Computed properties of Na2TaNbSe3Te (Cm)

Na2TaNbSe3Te was built from Na2Nb2Se3S (P3m1) by replacing S by Te, then replacing 50% of the Nb by Ta in an ordered pattern.

PBEsol: plane-wave DFT (VASP), gave the structure
HSE06: hybrid DFT (VASP), at the PBEsol geometry
SevenNet-l3i5: machine-learned potential, relaxed for itself
r2SCAN: meta-GGA DFT (VASP), at the PBEsol geometry

Computing times, on virtual CPUs of a shared Intel Xeon server
Method | k-points | One run
PBEsol (VASP) | 6×6×6 | 2.6 min on 12 CPUs
r2SCAN (VASP) | 6×6×6 | 5.8 min on 8 CPUs
TM (VASP) | 6×6×6 | 42 min on 8 CPUs
mBEEF (VASP) | 6×6×6 | 5 min on 8 CPUs
HSE06 (VASP) | 4×4×4 | 79 min on 16 CPUs
SevenNet-l3i5 | n/a | 1.2 s on 1 CPU
One run is the wall time to compute the 16-atom cell from scratch, at fixed geometry with those k-points, plus any analysis of its bands, orbitals and charges, which differs between methods.

Spin-orbit coupling is left out of the properties listed below, though the crystal holds Te.

The crystal is monoclinic (Cm). Its primitive cell in extended XYZ format, in Å:
16
Lattice="-3.5634 0 0 0 6.1707 0 1.7817 -3.0853 -15.292" pbc="T T T"
Na 0 0 -0.329
Na -1.782 3.081 -0.338
Na -1.782 3.085 -7.724
Na 0 0.004 -7.733
Te 0 -2.055 -13.229
Te -1.782 1.027 -13.24
Se -1.782 -1.023 -5.625
Se 0 2.05 -5.632
Se -1.782 5.148 -2.396
Se 0 2.049 -2.389
Se 0 4.109 -9.793
Se -1.782 1.035 -9.786
Ta -1.782 3.077 -11.396
Ta 0 0.008 -4.011
Nb 0 0.01 -11.401
Nb -1.782 3.076 -4.01

Band gap (eV): PBEsol gives 0.46, HSE06 gives 0.89, r2SCAN gives 0.68
Formation energy (eV/atom): PBEsol gives −0.893, SevenNet-l3i5 gives −0.858
Volume per atom (Å³): PBEsol gives 21.02, SevenNet-l3i5 gives 22.12

In PBEsol the gap is nearly direct in this ordered cell; the valence edge is mainly Nb d and Ta d.